Relaxed structures: TiAu4

Films of TiAu4 with (001) faces were cut to different thicknesses. Each has the bulk's composition, and bare surfaces. The in-plane lattice was held at the bulk's, and all atoms relaxed.

TiAu4 (I4/m), relaxed in PBEsol (Quantum ESPRESSO):
{"group": "I4/m", "cell": {"a": 6.465, "c": 3.943}, "sites": [["Au", "8h", 0.1052, 0.2941, 0.5], ["Ti", "2a", 0, 0, 0]]}

The (001) surface of TiAu4 (I4/m), 4.0 Å film, relaxed in PBEsol (Quantum ESPRESSO):
10
Lattice="6.4654 0 0 0 6.4654 0 0 0 14.9796" pbc="T T F"
Au 4.487 0.687 6.437
Au 0.687 1.978 6.437
Au 5.779 4.487 6.437
Au 1.978 5.779 6.437
Ti 3.233 3.233 6.905
Ti 0 0 8.075
Au 2.546 1.254 8.543
Au 5.211 2.546 8.543
Au 1.254 3.92 8.543
Au 3.92 5.211 8.543

The (001) surface of TiAu4 (I4/m), 5.9 Å film, relaxed in PBEsol (Quantum ESPRESSO):
15
Lattice="6.4654 0 0 0 6.4654 0 0 0 16.9592" pbc="T T F"
Au 4.536 0.596 6.502
Au 0.596 1.93 6.502
Au 5.869 4.536 6.502
Au 1.93 5.869 6.502
Ti 3.233 3.233 6.658
Ti 0 0 8.48
Au 2.539 1.351 8.48
Au 5.114 2.539 8.48
Au 1.351 3.926 8.48
Au 3.926 5.114 8.48
Ti 3.233 3.233 10.302
Au 4.536 0.596 10.457
Au 0.596 1.93 10.457
Au 5.869 4.536 10.457
Au 1.93 5.869 10.457

The (001) surface of TiAu4 (I4/m), 7.9 Å film, relaxed in PBEsol (Quantum ESPRESSO):
20
Lattice="6.4654 0 0 0 6.4654 0 0 0 18.9388" pbc="T T F"
Au 4.532 0.628 6.499
Au 0.628 1.934 6.499
Au 5.837 4.532 6.499
Au 1.934 5.837 6.499
Ti 3.233 3.233 6.7
Ti 0 0 8.376
Au 2.552 1.343 8.486
Au 5.123 2.552 8.486
Au 1.343 3.914 8.486
Au 3.914 5.123 8.486
Au 4.575 0.681 10.453
Au 0.681 1.89 10.453
Au 5.784 4.575 10.453
Au 1.89 5.784 10.453
Ti 3.233 3.233 10.563
Ti 0 0 12.239
Au 2.604 1.299 12.44
Au 5.166 2.604 12.44
Au 1.299 3.861 12.44
Au 3.861 5.166 12.44
